Crystal record: SnSi5C3Ge3 (P3m1)

The starting structure is that of SiC (P6_3mc), with 1/6 of the Si replaced by Sn and 1/2 of the C replaced by Ge in one ordered arrangement.

Method
PBEsol: plane-wave DFT (GPAW), gave the structure
SevenNet-0: machine-learned potential, relaxed for itself

Computing times, on virtual CPUs of a shared server
Method | k-points | One run
PBEsol (GPAW) | 10×10×2 | 1.9 min on 4 CPUs
r2SCAN (VASP) | 10×10×2 | not given
SevenNet-0 | n/a | under 1 s on 1 CPU
One run is the wall time to compute the 12-atom cell from scratch, at fixed geometry with those k-points, plus any analysis of its bands, orbitals and charges, which differs between methods.

The density of states is a broadened average over interpolated bands, and can be 20% or more from the value at the Fermi level itself. The formation energy's elemental references include diamond-cubic C.

Structure
The crystal is trigonal (P3m1). Its primitive cell in POSCAR format:
SnSi5C3Ge3
1.0
3.5625 0 0
-1.7813 3.0852 0
0 0 17.8776
C Si Ge Sn
3 5 3 1
Direct
0.3333 0.6667 0.4133
0.6667 0.3333 0.6852
0 0 0.5492
0.6667 0.3333 0.7911
0 0 0.6546
0.6667 0.3333 0.1695
0.3333 0.6667 0.5189
0.3333 0.6667 0.9806
0.3333 0.6667 0.8485
0 0 0.2256
0.6667 0.3333 0.037
0 0 0.3727

Stability
At 0 K, SevenNet-0 finds a vibration that is very soft or unstable. In PBEsol it is unstable against its elements.

Properties
Property | Method and value
Formation energy (eV/atom) | PBEsol gives 0.359, SevenNet-0 gives 0.291
Volume per atom (Å³) | PBEsol gives 16.37, SevenNet-0 gives 16.27
Bulk modulus (GPa) | SevenNet-0 gives 104
Density of states within 0.4 eV of E_F (states/eV per atom) | PBEsol gives 0.13

It has no band gap in PBEsol, and the states at the Fermi level are mainly Si p and Ge p.